Relaxed structures: PdSn

In PdSn, a fraction x of the Pd atoms was replaced by Pt. Every composition used one cell of 8 atoms with 4 of these sites, and the atoms and the lattice relaxed.

PdSn (Pnma), relaxed in rMS-RPBEl (VASP):
{"group": "Pnma", "cell": {"a": 6.128, "b": 3.953, "c": 6.378}, "sites": [["Pd", "4c", 0.0105, 0.25, 0.8106], ["Sn", "4c", 0.1921, 0.25, 0.4054]]}

Pd3PtSn4 (Pm), relaxed in PBEsol (our DFT code):
{"group": "Pm", "cell": {"a": 6.119, "b": 3.936, "c": 6.322, "beta": 90.03}, "sites": [["Pd", "1a", 0.0115, 0, 0.8148], ["Pd", "1b", 0.4891, 0.5, 0.3114], ["Pd", "1b", 0.9888, 0.5, 0.1872], ["Pt", "1a", 0.5109, 0, 0.6871], ["Sn", "1a", 0.1894, 0, 0.4041], ["Sn", "1a", 0.6892, 0, 0.0948], ["Sn", "1b", 0.3115, 0.5, 0.9052], ["Sn", "1b", 0.8097, 0.5, 0.5954]]}

Pd3PtSn4 (Pm), relaxed in rMS-RPBEl (VASP):
{"group": "Pm", "cell": {"a": 6.124, "b": 3.953, "c": 6.387, "beta": 90.0}, "sites": [["Pd", "1a", 0.4899, 0, 0.6913], ["Pd", "1a", 0.99, 0, 0.8098], ["Pd", "1b", 0.0106, 0.5, 0.1884], ["Pt", "1b", 0.5098, 0.5, 0.31], ["Sn", "1a", 0.3098, 0, 0.0937], ["Sn", "1a", 0.8061, 0, 0.4057], ["Sn", "1b", 0.1923, 0.5, 0.594], ["Sn", "1b", 0.6916, 0.5, 0.9071]]}

PdPtSn2 (Pmn21), relaxed in r2SCAN (our DFT code):
{"group": "Pmn2_1", "cell": {"a": 3.962, "b": 6.107, "c": 6.462}, "sites": [["Pd", "2a", 0, 0.2586, 0.6939], ["Pt", "2a", 0, 0.7578, 0.8056], ["Sn", "2a", 0, 0.4429, 0.0922], ["Sn", "2a", 0, 0.9458, 0.4083]]}

PdPtSn2 (Pmn21), relaxed in rMS-RPBEl (VASP):
{"group": "Pmn2_1", "cell": {"a": 3.97, "b": 6.097, "c": 6.394}, "sites": [["Pd", "2a", 0, 0.2601, 0.6909], ["Pt", "2a", 0, 0.7594, 0.8087], ["Sn", "2a", 0, 0.441, 0.0945], ["Sn", "2a", 0, 0.944, 0.4059]]}

PdPtSn2 (Pmn21), relaxed in HSE06 (our DFT code):
{"group": "Pmn2_1", "cell": {"a": 3.988, "b": 6.057, "c": 6.408}, "sites": [["Pd", "2a", 0, 0.259, 0.6915], ["Pt", "2a", 0, 0.7583, 0.8074], ["Sn", "2a", 0, 0.4418, 0.0962], ["Sn", "2a", 0, 0.9439, 0.4049]]}

PdPt3Sn4 (Pm), relaxed in PBEsol (our DFT code):
{"group": "Pm", "cell": {"a": 6.125, "b": 3.959, "c": 6.32, "beta": 90.01}, "sites": [["Pd", "1b", 0.5107, 0.5, 0.312], ["Pt", "1a", 0.4896, 0, 0.6859], ["Pt", "1a", 0.9896, 0, 0.8118], ["Pt", "1b", 0.01, 0.5, 0.1906], ["Sn", "1a", 0.3096, 0, 0.0962], ["Sn", "1a", 0.8114, 0, 0.4043], ["Sn", "1b", 0.1898, 0.5, 0.5953], ["Sn", "1b", 0.6894, 0.5, 0.904]]}

PdPt3Sn4 (Pm), relaxed in rMS-RPBEl (VASP):
{"group": "Pm", "cell": {"a": 6.101, "b": 3.979, "c": 6.385, "beta": 90.0}, "sites": [["Pd", "1a", 0.5095, 0, 0.6911], ["Pt", "1a", 0.0089, 0, 0.8065], ["Pt", "1b", 0.4906, 0.5, 0.3105], ["Pt", "1b", 0.9903, 0.5, 0.1916], ["Sn", "1a", 0.1927, 0, 0.4052], ["Sn", "1a", 0.6928, 0, 0.0955], ["Sn", "1b", 0.3059, 0.5, 0.9051], ["Sn", "1b", 0.8093, 0.5, 0.5945]]}

PtSn (Pnma), relaxed in r2SCAN (our DFT code):
{"group": "Pnma", "cell": {"a": 6.112, "b": 3.988, "c": 6.438}, "sites": [["Pt", "4c", 0.0074, 0.25, 0.8048], ["Sn", "4c", 0.1941, 0.25, 0.4067]]}

PtSn (Pnma), relaxed in PBEsol (our DFT code):
{"group": "Pnma", "cell": {"a": 6.121, "b": 3.977, "c": 6.312}, "sites": [["Pt", "4c", 0.0101, 0.25, 0.8115], ["Sn", "4c", 0.1891, 0.25, 0.4034]]}

PtSn (Pnma), relaxed in rMS-RPBEl (VASP):
{"group": "Pnma", "cell": {"a": 6.087, "b": 4.001, "c": 6.364}, "sites": [["Pt", "4c", 0.0091, 0.25, 0.8083], ["Sn", "4c", 0.1924, 0.25, 0.4032]]}

PtSn (Pnma), relaxed in HSE06 (our DFT code):
{"group": "Pnma", "cell": {"a": 6.157, "b": 3.973, "c": 6.325}, "sites": [["Pt", "4c", 0.0084, 0.25, 0.8108], ["Sn", "4c", 0.1902, 0.25, 0.4042]]}
